Relaxed structures: In4GaPAs4

A uniaxial stress strained In4GaPAs4 along [100]. Positive strain is tensile. The atoms and the rest of the lattice relaxed, so that the only stress is the imposed one.

In4GaPAs4 (I4mm), -1.5% uniaxial strain along [100], relaxed in PBE (Quantum ESPRESSO):
{"group": "Imm2", "cell": {"a": 3.929, "b": 4.03, "c": 28.273}, "sites": [["As", "2a", 0, 0, 0.0004], ["As", "2a", 0, 0, 0.2003], ["As", "2a", 0, 0, 0.398], ["As", "2a", 0, 0, 0.6083], ["Ga", "2a", 0, 0, 0.7039], ["In", "2a", 0, 0, 0.1002], ["In", "2a", 0, 0, 0.2985], ["In", "2a", 0, 0, 0.5021], ["In", "2a", 0, 0, 0.8949], ["P", "2a", 0, 0, 0.7935]]}

In4GaPAs4 (I4mm), -3% uniaxial strain along [100], relaxed in PBE (Quantum ESPRESSO):
{"group": "Imm2", "cell": {"a": 3.869, "b": 4.073, "c": 28.291}, "sites": [["As", "2b", 0, 0.5, 0.0005], ["As", "2b", 0, 0.5, 0.2003], ["As", "2b", 0, 0.5, 0.398], ["As", "2b", 0, 0.5, 0.6086], ["Ga", "2b", 0, 0.5, 0.704], ["In", "2b", 0, 0.5, 0.1001], ["In", "2b", 0, 0.5, 0.2984], ["In", "2b", 0, 0.5, 0.502], ["In", "2b", 0, 0.5, 0.8947], ["P", "2b", 0, 0.5, 0.7934]]}

In4GaPAs4 (I4mm), -4.5% uniaxial strain along [100], relaxed in PBE (Quantum ESPRESSO):
{"group": "Imm2", "cell": {"a": 3.809, "b": 4.114, "c": 28.319}, "sites": [["As", "2b", 0, 0.5, 0.0004], ["As", "2b", 0, 0.5, 0.2003], ["As", "2b", 0, 0.5, 0.398], ["As", "2b", 0, 0.5, 0.6086], ["Ga", "2b", 0, 0.5, 0.7041], ["In", "2b", 0, 0.5, 0.1001], ["In", "2b", 0, 0.5, 0.2984], ["In", "2b", 0, 0.5, 0.502], ["In", "2b", 0, 0.5, 0.8944], ["P", "2b", 0, 0.5, 0.7935]]}

In4GaPAs4 (I4mm), -4.5% uniaxial strain along [100], other dimensions held, relaxed in PBE (Quantum ESPRESSO):
{"group": "Imm2", "cell": {"a": 3.809, "b": 3.988, "c": 28.256}, "sites": [["As", "2b", 0, 0.5, 0.2001], ["As", "2b", 0, 0.5, 0.3985], ["As", "2b", 0, 0.5, 0.6086], ["As", "2b", 0, 0.5, 0.9999], ["Ga", "2b", 0, 0.5, 0.7042], ["In", "2b", 0, 0.5, 0.0995], ["In", "2b", 0, 0.5, 0.2986], ["In", "2b", 0, 0.5, 0.5024], ["In", "2b", 0, 0.5, 0.8943], ["P", "2b", 0, 0.5, 0.7939]]}
